Relaxed structures: SiSSe

Superlattices of SiSSe and GeSSe were built with (001) interfaces. Each has n planes of Si and then n of Ge, and n was varied. Indices refer to the conventional cell of the ordered crystal (C2/m). Each stands free: its atoms and lattice relaxed, so the two kinds of layer share one in-plane lattice. The two pure crystals are given unstrained, in the same structure.

SiSSe (C2/m), relaxed in r2SCAN+D3(BJ) (VASP):
{"group": "C2/m", "cell": {"a": 11.298, "b": 5.675, "c": 5.645, "beta": 119.81}, "sites": [["S", "4i", 0.1129, 0, 0.3229], ["Se", "4i", 0.1264, 0.5, 0.907], ["Si", "4g", 0, 0.2437, 0]]}

SiSSe (C2/m), relaxed in rev-vdW-DF2 (VASP):
{"group": "C2/m", "cell": {"a": 11.167, "b": 5.729, "c": 5.664, "beta": 120.37}, "sites": [["S", "4i", 0.1153, 0, 0.3278], ["Se", "4i", 0.1287, 0.5, 0.905], ["Si", "4g", 0, 0.2438, 0]]}

SiSSe (C2/m), relaxed in HSE06+D3 (VASP):
{"group": "C2/m", "cell": {"a": 11.861, "b": 5.695, "c": 5.713, "beta": 118.5}, "sites": [["S", "4i", 0.107, 0, 0.3104], ["Se", "4i", 0.1199, 0.5, 0.907], ["Si", "4g", 0, 0.2438, 0]]}

SiGeS2Se2 (C2/m), 1 + 1 superlattice, relaxed in rev-vdW-DF2 (VASP):
{"group": "C2/m", "cell": {"a": 10.997, "b": 5.882, "c": 10.912, "beta": 114.86}, "sites": [["Ge", "4g", 0, 0.2463, 0], ["S", "4i", 0.0422, 0.5, 0.6615], ["S", "4i", 0.0445, 0, 0.1711], ["Se", "4i", 0.1729, 0, 0.5459], ["Se", "4i", 0.1835, 0.5, 0.0481], ["Si", "4h", 0, 0.2568, 0.5]]}

SiGeS2Se2 (C2/m), 1 + 1 superlattice, relaxed in HSE06+D3 (VASP):
{"group": "C2/m", "cell": {"a": 11.77, "b": 5.842, "c": 11.516, "beta": 118.83}, "sites": [["Ge", "4g", 0, 0.2459, 0], ["S", "4i", 0.107, 0, 0.6533], ["S", "4i", 0.1126, 0, 0.1619], ["Se", "4i", 0.1194, 0.5, 0.4545], ["Se", "4i", 0.1261, 0.5, 0.9519], ["Si", "4h", 0, 0.2431, 0.5]]}

SiGeS2Se2 (C2/m), 2 + 2 superlattice, relaxed in r2SCAN+D3(BJ) (VASP):
{"group": "C2/m", "cell": {"a": 11.099, "b": 5.832, "c": 19.969, "beta": 94.91}, "sites": [["Ge", "8j", 0.1277, 0.254, 0.8748], ["S", "4i", 0.0845, 0, 0.2959], ["S", "4i", 0.0872, 0.5, 0.7908], ["S", "4i", 0.1614, 0, 0.4548], ["S", "4i", 0.1682, 0.5, 0.9588], ["Se", "4i", 0.0241, 0.5, 0.6024], ["Se", "4i", 0.0281, 0, 0.1021], ["Se", "4i", 0.2167, 0.5, 0.1489], ["Se", "4i", 0.2298, 0, 0.6465], ["Si", "8j", 0.123, 0.243, 0.3754]]}

SiGeS2Se2 (C2/m), 2 + 2 superlattice, relaxed in rev-vdW-DF2 (VASP):
{"group": "C2/m", "cell": {"a": 11.093, "b": 5.876, "c": 19.703, "beta": 92.33}, "sites": [["Ge", "8j", 0.1267, 0.2538, 0.8747], ["S", "4i", 0.09, 0.5, 0.7891], ["S", "4i", 0.0905, 0, 0.2943], ["S", "4i", 0.1581, 0, 0.4562], ["S", "4i", 0.1634, 0.5, 0.9605], ["Se", "4i", 0.0265, 0.5, 0.6015], ["Se", "4i", 0.0336, 0, 0.1009], ["Se", "4i", 0.2132, 0.5, 0.1502], ["Se", "4i", 0.2246, 0, 0.6476], ["Si", "8j", 0.1244, 0.2431, 0.3753]]}

SiGeS2Se2 (C2/m), 2 + 2 superlattice, relaxed in HSE06+D3 (VASP):
{"group": "C2/m", "cell": {"a": 11.778, "b": 5.843, "c": 20.195, "beta": 91.77}, "sites": [["Ge", "8j", 0.1266, 0.2541, 0.6259], ["S", "4i", 0.0936, 0, 0.201], ["S", "4i", 0.0945, 0.5, 0.7068], ["S", "4i", 0.1543, 0, 0.0477], ["S", "4i", 0.1587, 0.5, 0.545], ["Se", "4i", 0.018, 0.5, 0.8982], ["Se", "4i", 0.0233, 0, 0.3982], ["Se", "4i", 0.2235, 0.5, 0.3499], ["Se", "4i", 0.234, 0, 0.8532], ["Si", "8j", 0.124, 0.2431, 0.1244]]}

GeSSe (C2/m), relaxed in r2SCAN+D3(BJ) (VASP):
{"group": "C2/m", "cell": {"a": 10.762, "b": 5.994, "c": 6.138, "beta": 123.5}, "sites": [["Ge", "4g", 0, 0.2456, 0], ["S", "4i", 0.1294, 0, 0.9277], ["Se", "4i", 0.1303, 0.5, 0.3502]]}

GeSSe (C2/m), relaxed in rev-vdW-DF2 (VASP):
{"group": "C2/m", "cell": {"a": 10.759, "b": 6.04, "c": 6.052, "beta": 123.31}, "sites": [["Ge", "4g", 0, 0.2457, 0], ["S", "4i", 0.129, 0, 0.9206], ["Se", "4i", 0.1332, 0.5, 0.3599]]}
